Crystal record: Ba2SrMn2O6 (I4/mmm)

The starting structure is that of Sr3Fe2O6 (I4/mmm), with Fe replaced by Mn, and the Sr on one of its sites replaced by Ba.

Method
VASP relaxed the atoms and the lattice in PBE+U, with PBE PAW potentials (O, Mn_pv, Sr_sv, Ba_sv_GW), a 520 eV cutoff, Gaussian smearing of 0.05 eV, U = 3.9 eV on Mn d and 6×6×6 k-points along the computed cell's own vectors. r2SCAN was run once at that geometry, with no U, from the same starting spins. The spins are collinear and spin–orbit coupling is left out, so no moment has an orbital part. An atom's moment is the part within a sphere round it, so the atoms' moments needn't add up to the cell's. In a test, such moments on V to Ni lay typically 0.2 to 0.4 μB from measured ordered moments. In a test, a search of spin orders like the one below ended with antiparallel spins for three in four known antiferromagnets, and with parallel ones for seven in eight ferromagnets.

Computing times, on virtual CPUs of a shared Intel Xeon server
Method | k-points | Work | Runs | Total CPU time
PBE+U (VASP) | 6×6×6 | 1 cell of 11 atoms, relaxed | 7 | 4.2 h
r2SCAN (VASP) | 6×6×6 | 1 cell of 11 atoms, fixed geometry | 1 | 24 min
A total includes any relaxation, mostly from another method's geometry, and further runs for band edges, spin states, other properties or references, whose cells and meshes can differ.

In a metal, r2SCAN tends to overstate moments. The PBE+U formation energy is against the pure elements, each relaxed by the same method but with no U on Mn. It includes the fitted corrections of Wang et al. (2021) that the Materials Project uses: −0.687 eV for each O and −1.668 eV for each Mn. In a test on known compounds, such values lay typically 0.05 eV per atom from measured enthalpies, and over 0.18 in one case of ten. It doesn't show whether the crystal is stable against other compounds.

Results
Property | Method and value
Net spin moment of the 11-atom cell | PBE+U gives 8.00 μB, r2SCAN gives 8.00 μB
Formation energy | PBE+U gives −2.623 eV/atom
Volume | PBE+U gives 15.20 Å³ per atom

In PBE+U the state given has parallel spins, and no gap or one of under 0.1 eV. Its spins started with sizes of 5 μB on Mn. The crystal was first relaxed from a start with parallel spins, and two other patterns of signs were then tried at that geometry. The first state is the one given. The nearest other had antiparallel spins that cancel, and lay 9 meV per atom of Mn above it. So small a difference leaves the true order open. The relaxation kept the symmetry of the atoms and their starting spins. Any distortions of under 0.02 Å were then averaged out.

Structure
The crystal is tetragonal, I4/mmm (No. 139), with a = 3.972 Å, c = 21.203 Å. These and the sites are of the conventional cell, and the computed one has 11 atoms.

Element | Site | Position | Spin moment in PBE+U (μB) | Spin moment in r2SCAN (μB)
O | 4e | 0, 0, 0.1908 | 0.03 | 0.09
O | 8g | 0, 1/2, 0.0799 | −0.06 | 0.00
Mn | 4e | 0, 0, 0.0949 | 3.91 | 3.69
Sr | 2b | 0, 0, 1/2 | 0.01 | 0.01
Ba | 4e | 0, 0, 0.3188 | 0.00 | 0.00